Computed properties of Zr4Bi5P3 (Pm)

Zr4Bi5P3 was built from Zr4As5P3 (Pm; itself made from ZrAs2 by substitution) by replacing As by Bi.

Method
Structure relaxed by LDA in the program VASP. Relaxed separately: the machine-learned potential PET-OMat-S.

Computing times, on virtual CPUs of a shared server
Method | k-points | One run
LDA (VASP) | 5×10×4 | 3.9 min on 4 CPUs
PET-OMat-S | n/a | under 1 s on 1 CPU
One run is the wall time to compute the 12-atom cell from scratch, at fixed geometry with those k-points, plus any analysis of its bands, orbitals and charges, which differs between methods.

An atom moved by 1.8 Å as the cell relaxed, so its bonds may not be those that it was built with. The cell's proportions changed by 23% as it relaxed. The density of states is a broadened average over interpolated bands, and can be 20% or more from the value at the Fermi level itself. The formation energy's elemental references include orthorhombic P.

Structure
The crystal is monoclinic (Pm). Its primitive cell in extended XYZ format, in Å:
12
Lattice="0 6.8322 0.0926 3.663 0 0 0 -0.1587 -11.1968" pbc="T T T"
P 1.832 0.628 -6.181
P 0 3.304 -7.89
P 0 6.518 -8.682
Bi 1.832 4.683 -10.536
Bi 0 2.168 -11.162
Bi 0 5.542 -4.847
Bi 1.832 2.97 -3.305
Bi 1.832 0.29 -1.771
Zr 1.832 5.129 -7.427
Zr 0 2.342 -5.598
Zr 1.832 1.557 -8.605
Zr 0 4.751 -1.819

Properties
Property | Method and value
Formation energy (eV/atom) | LDA gives −0.547, PET-OMat-S gives −0.456
Volume per atom (Å³) | LDA gives 23.35, PET-OMat-S gives 24.94
Bulk modulus (GPa) | PET-OMat-S gives 64
Density of states within 0.4 eV of E_F (states/eV per atom) | LDA gives 0.50

It has no band gap in LDA, and the states at the Fermi level are mainly Zr d and Bi p.

Stability
At 0 K, PET-OMat-S finds no imaginary vibration in a supercell of 24 atoms.